Relaxed structures: Sc2BiSbTe6

Sheets with different numbers of (001) layers were taken from layered Sc2BiSbTe6, stacked as in the bulk. Indices refer to the conventional cell of the ordered crystal (Pm). On the hexagonal axes of the simpler crystal in which Sb and Bi aren't told apart, (001) is of the type {0001}. Each sheet stands free in vacuum, and its atoms and in-plane lattice relaxed.

Sc2BiSbTe6 (Pm), relaxed in HSE06+D3 (VASP):
{"group": "Pm", "cell": {"a": 7.297, "b": 4.214, "c": 10.486, "beta": 103.39}, "sites": [["Bi", "1a", 0.6043, 0, 0.8087], ["Sb", "1b", 0.0989, 0.5, 0.8023], ["Sc", "1a", 0.3977, 0, 0.1949], ["Sc", "1b", 0.8981, 0.5, 0.1921], ["Te", "1a", 0.0086, 0, 0.018], ["Te", "1a", 0.2069, 0, 0.6407], ["Te", "1a", 0.7808, 0, 0.3405], ["Te", "1b", 0.2805, 0.5, 0.3437], ["Te", "1b", 0.5045, 0.5, 0.0204], ["Te", "1b", 0.7198, 0.5, 0.6387]]}

Sc2BiSbTe6 (Pm), relaxed in rVV10 (our DFT code):
{"group": "Pm", "cell": {"a": 7.428, "b": 4.29, "c": 10.558, "beta": 103.54}, "sites": [["Bi", "1a", 0.6027, 0, 0.8055], ["Sb", "1b", 0.0978, 0.5, 0.798], ["Sc", "1a", 0.3985, 0, 0.1978], ["Sc", "1b", 0.8992, 0.5, 0.1953], ["Te", "1a", 0.0097, 0, 0.0225], ["Te", "1a", 0.206, 0, 0.6332], ["Te", "1a", 0.782, 0, 0.3439], ["Te", "1b", 0.282, 0.5, 0.3473], ["Te", "1b", 0.5063, 0.5, 0.0246], ["Te", "1b", 0.7157, 0.5, 0.6319]]}

A sheet of Sc2BiSbTe6 (Pm), 1 layer, relaxed in HSE06+D3 (VASP):
10
Lattice="7.3202 0.0015 0 -0.0009 4.2263 0 0 0 20.3371" pbc="T T F"
Te 2.432 0 6.61
Te 6.105 2.114 6.597
Sc 4.88 0.001 8.053
Sc 1.217 2.113 8.079
Te 7.3 0.001 9.929
Te 3.679 2.114 9.905
Bi 2.43 0 11.984
Sb 6.115 2.114 12.034
Te 4.939 0.001 13.697
Te 1.162 2.113 13.725

A sheet of Sc2BiSbTe6 (Pm), 1 layer, relaxed in rVV10 (our DFT code):
10
Lattice="7.4288 0.0015 0 -0.0009 4.2919 0 0 0 20.3371" pbc="T T F"
Te 6.194 2.147 6.55
Te 2.469 0.001 6.561
Sc 4.953 0.001 8.01
Sc 1.234 2.146 8.032
Te 7.414 0.001 9.888
Te 3.731 2.147 9.869
Bi 2.469 0.001 12.026
Sb 6.202 2.147 12.074
Te 5.002 0.001 13.79
Te 1.188 2.146 13.813

A sheet of Sc2BiSbTe6 (Pm), 2 layers, relaxed in HSE06+D3 (VASP):
20
Lattice="7.3186 0.0015 0 -0.0008 4.2261 0 0 0 30.6087" pbc="T T F"
Te 6.104 2.111 6.54
Te 2.429 4.223 6.554
Sc 1.216 2.11 8.023
Sc 4.878 4.224 7.996
Te 3.678 2.11 9.846
Te 7.295 4.224 9.871
Bi 2.429 4.223 11.923
Sb 6.112 2.111 11.973
Te 4.935 4.224 13.634
Te 1.163 2.11 13.659
Te 3.675 2.112 16.926
Te 0.001 4.224 16.951
Sc 6.104 2.112 18.42
Sc 2.451 4.224 18.39
Te 1.25 2.111 20.231
Te 4.867 4.225 20.256
Bi 0.002 4.224 22.312
Sb 3.684 2.112 22.364
Te 2.508 4.224 24.025
Te 6.052 2.112 24.05

A sheet of Sc2BiSbTe6 (Pm), 2 layers, relaxed in rVV10 (our DFT code):
20
Lattice="7.4347 0.0015 0 -0.0009 4.2959 0 0 0 30.6087" pbc="T T F"
Te 6.2 2.147 6.501
Te 2.47 4.294 6.513
Sc 1.236 2.146 7.983
Sc 4.957 4.295 7.959
Te 3.736 2.146 9.816
Te 7.418 4.295 9.835
Sb 6.208 2.147 12.028
Bi 2.471 4.294 11.971
Te 5.001 4.295 13.741
Te 1.195 2.146 13.762
Te 3.73 2.145 16.86
Te 0.002 4.292 16.889
Sc 2.491 4.293 18.343
Sc 6.198 2.146 18.37
Te 1.267 2.145 20.183
Te 4.95 4.293 20.203
Bi 0.001 4.292 22.347
Sb 3.735 2.145 22.401
Te 6.156 2.145 24.13
Te 2.535 4.293 24.108
